Magnetic moments of DyCr6In2Sn4 (Cmmm)

The starting structure is that of HoMn6Sn6 (P6/mmm), with Ho replaced by Dy, Mn replaced by Cr, and the Sn on one of its sites replaced by In.

Method
VASP relaxed the atoms and the lattice in PBE, with PBE PAW potentials (Cr_pv, In_d, Sn_d, Dy_3), a 520 eV cutoff, Gaussian smearing of 0.1 eV and 6×6×3 k-points along the computed cell's own vectors. The spins are collinear and spin–orbit coupling is left out, so no moment has an orbital part. An atom's moment is the part within a sphere round it, so the atoms' moments needn't add up to the cell's. In a test, such moments on V to Ni lay typically 0.2 to 0.4 μB from measured ordered moments. In a test, a search of spin orders like the one below ended with antiparallel spins for three in four known antiferromagnets, and with parallel ones for seven in eight ferromagnets.

Computing times, on virtual CPUs of a shared Intel Xeon server
Method | k-points | Work | Runs | Total CPU time
PBE (VASP) | 6×6×3 | 1 cell of 13 atoms, relaxed | 15 | 12 h
A total includes any relaxation, mostly from another method's geometry, and further runs for band edges, spin states, other properties or references, whose cells and meshes can differ.

The 4f electrons of Dy are frozen in the core, as in Dy³⁺, so no computed moment includes theirs. By Hund's rules the free ion has 10 μB, from spin and orbit together, and a crystal's field can lower that. The PBE formation energy is against the pure elements, each relaxed by the same method, and has no fitted corrections. In a test on known compounds, such values lay typically 0.05 eV per atom from measured enthalpies, and over 0.18 in one case of ten.

Results
Net spin moment of the 13-atom cell, without the 4f electrons of Dy: PBE gives 0.00 μB
Formation energy: PBE gives 0.085 eV/atom
Volume: PBE gives 19.19 Å³ per atom

In PBE the state given has antiparallel spins that cancel, and no gap or one of under 0.1 eV. Its spins started with sizes of 3 μB on Cr. The crystal was first relaxed from a start with parallel spins, and two other patterns of signs were then tried at that geometry. The lower lay 2 meV per atom of Cr below the first state, so it was relaxed in its turn and is the one given. The first had no atom with a moment of 0.1 μB or more, with a net moment of 0.07 μB for this cell. So small a difference leaves the true order open. The relaxation kept the symmetry of the atoms and their starting spins. Any distortions of under 0.02 Å were then averaged out. The crystal started in the space group P6/mmm and ended in Cmmm. That change may belong to this one state at 0 K, and need not be seen in a sample.

As the formation energy is positive, the crystal is unstable against its elements in this method.

Structure
The crystal is orthorhombic (Cmmm). Its 13-atom cell in JSON:
{"lattice_angstrom": [[5.5051, -0.1113, 0.0], [-2.8489, 4.9344, 0.0], [0.0, 0.0, 9.2898]], "species": ["Cr", "Cr", "Cr", "Cr", "Cr", "Cr", "In", "In", "Sn", "Sn", "Sn", "Sn", "Dy"], "fractional": [[0.0, 0.5, 0.755], [0.0, 0.5, 0.245], [0.5, 0.5, 0.2432], [0.5, 0.0, 0.2432], [0.5, 0.5, 0.7568], [0.5, 0.0, 0.7568], [0.353, 0.6765, 0.5], [0.647, 0.3235, 0.5], [0.0, 0.0, 0.6641], [0.66, 0.33, 0.0], [0.34, 0.67, 0.0], [0.0, 0.0, 0.3359], [0.0, 0.0, 0.0]]}

Spin moments in μB, without the 4f electrons of Dy, in the same order of atoms:
PBE: 2.86 −2.86 2.75 2.75 −2.75 −2.75 0.00 0.00 0.05 0.00 0.00 −0.05 0.00